Relaxed structures: Zr6PtSi2

In Zr6PtSi2, every Pt atom was replaced by Cu or Pd. Each began in the structure of Zr6PtSi2, and the atoms and the lattice relaxed within its symmetry.

Zr6PtSi2 (P-62m), relaxed in PBEsol (our DFT code):
{"group": "P-62m", "cell": {"a": 7.511, "c": 3.582}, "sites": [["Pt", "1a", 0, 0, 0], ["Si", "2d", "1/3", "2/3", 0.5], ["Zr", "3f", 0, 0.5876, 0], ["Zr", "3g", 0, 0.2651, 0.5]]}

Zr6PtSi2 (P-62m), relaxed in optB88-vdW (Quantum ESPRESSO):
{"group": "P-62m", "cell": {"a": 7.565, "c": 3.636}, "sites": [["Pt", "1a", 0, 0, 0], ["Si", "2d", "1/3", "2/3", 0.5], ["Zr", "3f", 0, 0.5872, 0], ["Zr", "3g", 0, 0.2653, 0.5]]}

Zr6PtSi2 (P-62m), relaxed in mBEEF (VASP):
{"group": "P-62m", "cell": {"a": 7.526, "c": 3.62}, "sites": [["Pt", "1a", 0, 0, 0], ["Si", "2d", "1/3", "2/3", 0.5], ["Zr", "3f", 0, 0.5868, 0], ["Zr", "3g", 0, 0.2625, 0.5]]}

Zr6PtSi2 (P-62m), relaxed in rSCAN (GPAW):
{"group": "P-62m", "cell": {"a": 7.559, "c": 3.628}, "sites": [["Pt", "1a", 0, 0, 0], ["Si", "2d", "1/3", "2/3", 0.5], ["Zr", "3f", 0, 0.5873, 0], ["Zr", "3g", 0, 0.264, 0.5]]}

Zr6PtSi2 (P-62m), relaxed in HSE06 (our DFT code):
{"group": "P-62m", "cell": {"a": 7.585, "c": 3.594}, "sites": [["Pt", "1a", 0, 0, 0], ["Si", "2d", "1/3", "2/3", 0.5], ["Zr", "3f", 0, 0.5892, 0], ["Zr", "3g", 0, 0.2638, 0.5]]}

Zr6PtSi2 (P-62m), relaxed in rev-vdW-DF2 (CP2K):
{"group": "P-62m", "cell": {"a": 7.572, "c": 3.632}, "sites": [["Pt", "1a", 0, 0, 0], ["Si", "2d", "1/3", "2/3", 0.5], ["Zr", "3f", 0, 0.5875, 0], ["Zr", "3g", 0, 0.265, 0.5]]}

Zr6CuSi2 (P-62m), relaxed in PBEsol (our DFT code):
{"group": "P-62m", "cell": {"a": 7.395, "c": 3.611}, "sites": [["Cu", "1a", 0, 0, 0], ["Si", "2d", "1/3", "2/3", 0.5], ["Zr", "3f", 0, 0.5877, 0], ["Zr", "3g", 0, 0.2579, 0.5]]}

Zr6CuSi2 (P-62m), relaxed in optB88-vdW (Quantum ESPRESSO):
{"group": "P-62m", "cell": {"a": 7.449, "c": 3.663}, "sites": [["Cu", "1a", 0, 0, 0], ["Si", "2d", "1/3", "2/3", 0.5], ["Zr", "3f", 0, 0.5877, 0], ["Zr", "3g", 0, 0.2581, 0.5]]}

Zr6CuSi2 (P-62m), relaxed in HSE06 (our DFT code):
{"group": "P-62m", "cell": {"a": 7.493, "c": 3.619}, "sites": [["Cu", "1a", 0, 0, 0], ["Si", "2d", "1/3", "2/3", 0.5], ["Zr", "3f", 0, 0.591, 0], ["Zr", "3g", 0, 0.2593, 0.5]]}

Zr6PdSi2 (P-62m), relaxed in PBEsol (our DFT code):
{"group": "P-62m", "cell": {"a": 7.516, "c": 3.563}, "sites": [["Pd", "1a", 0, 0, 0], ["Si", "2d", "1/3", "2/3", 0.5], ["Zr", "3f", 0, 0.5872, 0], ["Zr", "3g", 0, 0.2654, 0.5]]}

Zr6PdSi2 (P-62m), relaxed in optB88-vdW (Quantum ESPRESSO):
{"group": "P-62m", "cell": {"a": 7.571, "c": 3.618}, "sites": [["Pd", "1a", 0, 0, 0], ["Si", "2d", "1/3", "2/3", 0.5], ["Zr", "3f", 0, 0.5869, 0], ["Zr", "3g", 0, 0.2658, 0.5]]}

Zr6PdSi2 (P-62m), relaxed in mBEEF (VASP):
{"group": "P-62m", "cell": {"a": 7.543, "c": 3.601}, "sites": [["Pd", "1a", 0, 0, 0], ["Si", "2d", "1/3", "2/3", 0.5], ["Zr", "3f", 0, 0.5866, 0], ["Zr", "3g", 0, 0.2641, 0.5]]}

Zr6PdSi2 (P-62m), relaxed in rSCAN (GPAW):
{"group": "P-62m", "cell": {"a": 7.565, "c": 3.611}, "sites": [["Pd", "1a", 0, 0, 0], ["Si", "2d", "1/3", "2/3", 0.5], ["Zr", "3f", 0, 0.587, 0], ["Zr", "3g", 0, 0.2646, 0.5]]}

Zr6PdSi2 (P-62m), relaxed in HSE06 (our DFT code):
{"group": "P-62m", "cell": {"a": 7.593, "c": 3.577}, "sites": [["Pd", "1a", 0, 0, 0], ["Si", "2d", "1/3", "2/3", 0.5], ["Zr", "3f", 0, 0.5887, 0], ["Zr", "3g", 0, 0.2644, 0.5]]}

Zr6PdSi2 (P-62m), relaxed in rev-vdW-DF2 (CP2K):
{"group": "P-62m", "cell": {"a": 7.578, "c": 3.615}, "sites": [["Pd", "1a", 0, 0, 0], ["Si", "2d", "1/3", "2/3", 0.5], ["Zr", "3f", 0, 0.587, 0], ["Zr", "3g", 0, 0.2655, 0.5]]}
